Crystal record: Ca2TiPbO6 (Fm-3m)

This crystal was modelled from Ba2TiSnO6 (R3m; itself made from BaTiO3 by substitution) by replacing Sn by Pb, then replacing Ba by Ca.

Method
We optimised the atoms and lattice with plane-wave PBE in VASP, keeping the symmetry. We then ran the hybrid r2SCAN0 (VASP) on the result. For comparison we relaxed it with the machine-learned potential SevenNet-0 and SCAN (VASP).

A machine-learned potential finds that this structure, once disturbed, distorts and gains at least 180 meV per atom. The r2SCAN0 k-mesh misses a band edge, which was reached by a step of 0.59 eV along the PBE bands. Spin-orbit coupling is left out of the properties listed below, though the crystal holds Pb.

Structure
The crystal is cubic, Fm-3m (No. 225), with a = 8.123 Å. Its sites are O 24e (0, 0, 0.239); Ti 4a (0, 0, 0); Pb 4b (0, 0, 1/2); Ca 8c (1/4, 1/4, 1/4). Ti has 6 O at 1.94 Å; Pb has 6 O at 2.12 Å.

Stability
At 0 K, PBE finds it unstable, with imaginary vibration at the zone centre (down to 233i cm⁻¹).

Properties
Property | Method and value
Band gap (eV) | PBE gives 1.93, r2SCAN0 gives 4.48, SCAN gives 2.36
Formation energy (eV/atom) | PBE gives −2.259, SevenNet-0 gives −2.293
Volume per atom (Å³) | PBE gives 13.40, SevenNet-0 gives 13.38, SCAN gives 13.12
Harmonic-mean electron mass (m_e) | PBE gives 0.378
Mean electronic permittivity | PBE gives 5.59
Highest TO phonon at Γ (cm⁻¹) | PBE gives 804, SevenNet-0 gives 849

In PBE the gap is indirect; the valence edge is mainly O p; the conduction edge is mainly Ti d and Pb s.

Computing times, on virtual CPUs of a shared server
Method | k-points | One run
PBE (VASP) | 5×5×5 | 90 s on 1 CPU
SCAN (VASP) | 5×5×5 | 3.8 min on 1 CPU
r2SCAN0 (VASP) | 3×3×3 | 5.7 min on 4 CPUs
SevenNet-0 | n/a | under 1 s on 1 CPU
One run is the wall time to compute the 10-atom cell from scratch, at fixed geometry with those k-points, plus any analysis of its bands, orbitals and charges, which differs between methods.